Trigonal Sn2Ge2S4Se3Te from first principles

Sn2Ge2S4Se3Te was built from Sn4S4Se3Te (P3m1; itself made from SnS2 by substitution) by making a 2 + 2 superlattice of Sn and Ge (0001) planes (on the ordered crystal's own axes).

How was it computed?
PBE+D3(BJ): plane-wave DFT (GPAW), gave the structure
r2SCAN+rVV10: meta-GGA DFT (VASP), at the PBE+D3(BJ) geometry

Computing times, on virtual CPUs of a shared server
Method | k-points | One run
PBE+D3(BJ) (GPAW) | 10×10×1 | 1.8 min on 4 CPUs
r2SCAN+rVV10 (VASP) | 10×10×1 | not given
One run is the wall time to compute the 12-atom cell from scratch, at fixed geometry with those k-points, plus any analysis of its bands, orbitals and charges, which differs between methods.

The density of states is a broadened average over interpolated bands, and can be 20% or more from the value at the Fermi level itself. The formation energy's elemental references include the S8 molecule.

Where are the atoms?
The crystal is trigonal (P3m1). Its primitive cell in POSCAR format:
Sn2Ge2S4Se3Te
1.0
3.6414 0 0
-1.8207 3.1535 0
0 0 23.675
S Se Ge Sn Te
4 3 2 2 1
Direct
0.3333 0.6667 0.8639
0.6667 0.3333 0.7512
0.3333 0.6667 0.3829
0.6667 0.3333 0.5089
0 0 0.6315
0.6667 0.3333 0.9841
0.6667 0.3333 0.2644
0.3333 0.6667 0.6941
0 0 0.9199
0.3333 0.6667 0.1947
0 0 0.4462
0 0 0.108

What does the calculation predict?
Method | Formation energy (eV/atom) | Volume per atom (Å³) | Density of states within 0.4 eV of E_F (states/eV per atom)
PBE+D3(BJ) | −0.280 | 22.66 | 0.25
r2SCAN+rVV10 | n/a | n/a | 0.20

It has no band gap in PBE+D3(BJ).